Crystal record: ZrCuSn2 (P4/nmm)

The starting structure is that of ZrCuSi2 (P4/nmm), with Si replaced by Sn.

Structure relaxed by PBEsol in the program VASP. Relaxed separately: the machine-learned potential PET-OMat-S.

Computing times, on virtual CPUs of a shared server
Method | k-points | One run
PBEsol (VASP) | 9×9×4 | 4.1 min on 1 CPU
PET-OMat-S | n/a | under 1 s on 1 CPU
One run is the wall time to compute the 8-atom cell from scratch, at fixed geometry with those k-points, plus any analysis of its bands, orbitals and charges, which differs between methods.

The density of states is a broadened average over interpolated bands, and can be 20% or more from the value at the Fermi level itself.

Tetragonal, P4/nmm (No. 129, origin choice 1), with a = 4.134 Å, c = 9.148 Å
Cu 2a (0, 0, 0)
Zr 2c (1/2, 0, 0.248)
Sn 2c (0, 1/2, 0.174), 2b (0, 0, 1/2)

At 0 K, PBEsol finds no imaginary vibration at the zone centre.

Formation energy (eV/atom): PBEsol gives −0.400, PET-OMat-S gives −0.330
Volume per atom (Å³): PBEsol gives 19.54, PET-OMat-S gives 20.38
Bulk modulus (GPa): PBEsol gives 105, PET-OMat-S gives 92
Density of states at E_F (states/eV per atom): PBEsol gives 0.49
Shear modulus (GPa): PBEsol gives 50, PET-OMat-S gives 42
Debye temperature from elasticity (K): PBEsol gives 301, PET-OMat-S gives 280
Highest phonon at Γ (cm⁻¹): PBEsol gives 206, PET-OMat-S gives 193

It has no band gap in PBEsol, and the states at the Fermi level are mainly Zr d and Sn p.

The measured lattice constant a is 4.135 Å (Romaka et al., 1998), while PBEsol gives 4.134 Å. The measured lattice constant c is 9.225 Å (Romaka et al., 1998), while PBEsol gives 9.148 Å. The measured volume per atom is 19.72 Å³ (Romaka et al., 1998), while PBEsol gives 19.54 Å³.